Relaxed structures: TiTaNbMo3

Films of TiTaNbMo3 with (010) faces were cut to different thicknesses. Each has the bulk's composition, and bare surfaces. Indices refer to the conventional cell of the ordered crystal (Cmm2). The in-plane lattice was held at the bulk's, and all atoms relaxed.

The (010) surface of TiTaNbMo3 (Cmm2), 4.5 Å film, relaxed in LDA (VASP):
12
Lattice="3.1682 0 0 0 13.13 0 0 0 15.2639" pbc="T T F"
Ti 0 2.289 6.535
Mo 1.584 4.297 6.517
Ta 0 6.375 6.515
Nb 0 11.047 6.508
Mo 1.584 0.079 6.649
Mo 1.584 8.738 6.706
Mo 0 0.079 8.615
Mo 0 8.738 8.558
Ti 1.584 2.289 8.729
Mo 0 4.297 8.747
Ta 1.584 6.375 8.749
Nb 1.584 11.047 8.756

The (010) surface of TiTaNbMo3 (Cmm2), 6.8 Å film, relaxed in LDA (VASP):
18
Lattice="3.1682 0 0 0 13.13 0 0 0 17.5277" pbc="T T F"
Ta 0 6.518 6.447
Nb 0 10.979 6.44
Ti 0 2.202 6.506
Mo 1.584 0.03 6.628
Mo 1.584 4.341 6.596
Mo 1.584 8.753 6.628
Mo 0 0.035 8.764
Ti 1.584 2.194 8.764
Mo 0 4.342 8.764
Ta 1.584 6.527 8.764
Mo 0 8.753 8.764
Nb 1.584 10.977 8.764
Mo 1.584 0.03 10.9
Mo 1.584 4.341 10.932
Mo 1.584 8.753 10.899
Ti 0 2.202 11.022
Ta 0 6.518 11.081
Nb 0 10.979 11.087

The (010) surface of TiTaNbMo3 (Cmm2), 9.1 Å film, relaxed in LDA (VASP):
24
Lattice="3.1682 0 0 0 13.13 0 0 0 19.7916" pbc="T T F"
Ti 0 2.194 6.516
Ta 0 6.535 6.456
Nb 0 10.965 6.482
Mo 1.584 8.75 6.605
Mo 1.584 0.042 6.679
Mo 1.584 4.338 6.654
Ti 1.584 2.197 8.74
Ta 1.584 6.545 8.729
Nb 1.584 10.954 8.739
Mo 0 0.041 8.783
Mo 0 4.341 8.78
Mo 0 8.748 8.757
Mo 1.584 0.041 11.009
Mo 1.584 4.341 11.012
Mo 1.584 8.748 11.035
Ti 0 2.197 11.052
Ta 0 6.545 11.063
Nb 0 10.954 11.052
Mo 0 0.042 13.113
Mo 0 4.338 13.137
Mo 0 8.75 13.187
Ti 1.584 2.194 13.276
Ta 1.584 6.535 13.335
Nb 1.584 10.965 13.31
